Relaxed structures: SnGe3S2Se2

Hydrostatic pressure was applied to SnGe3S2Se2. The atoms and the lattice relaxed at each pressure.

SnGe3S2Se2 (Imm2), at 0.5 GPa, relaxed in PBE (VASP):
{"group": "Imm2", "cell": {"a": 5.663, "b": 5.707, "c": 11.582}, "sites": [["Ge", "2a", 0, 0, 0.4776], ["Ge", "2a", 0, 0, 0.9858], ["Ge", "2b", 0, 0.5, 0.2713], ["S", "2a", 0, 0, 0.2677], ["S", "2b", 0, 0.5, 0.4844], ["Se", "2a", 0, 0, 0.7625], ["Se", "2b", 0, 0.5, 0.0001], ["Sn", "2b", 0, 0.5, 0.7505]]}

SnGe3S2Se2 (Imm2), at 1 GPa, relaxed in PBE (VASP):
{"group": "Imm2", "cell": {"a": 5.636, "b": 5.676, "c": 11.402}, "sites": [["Ge", "2a", 0, 0, 0.4803], ["Ge", "2a", 0, 0, 0.9902], ["Ge", "2b", 0, 0.5, 0.2636], ["S", "2a", 0, 0, 0.2652], ["S", "2b", 0, 0.5, 0.4888], ["Se", "2a", 0, 0, 0.7619], ["Se", "2b", 0, 0.5, 0.0059], ["Sn", "2b", 0, 0.5, 0.7442]]}

SnGe3S2Se2 (Imm2), at 2 GPa, relaxed in PBE (VASP):
{"group": "Imm2", "cell": {"a": 5.603, "b": 5.638, "c": 11.312}, "sites": [["Ge", "2a", 0, 0, 0.4817], ["Ge", "2a", 0, 0, 0.993], ["Ge", "2b", 0, 0.5, 0.2518], ["S", "2a", 0, 0, 0.2646], ["S", "2b", 0, 0.5, 0.496], ["Se", "2a", 0, 0, 0.7634], ["Se", "2b", 0, 0.5, 0.0129], ["Sn", "2b", 0, 0.5, 0.7367]]}
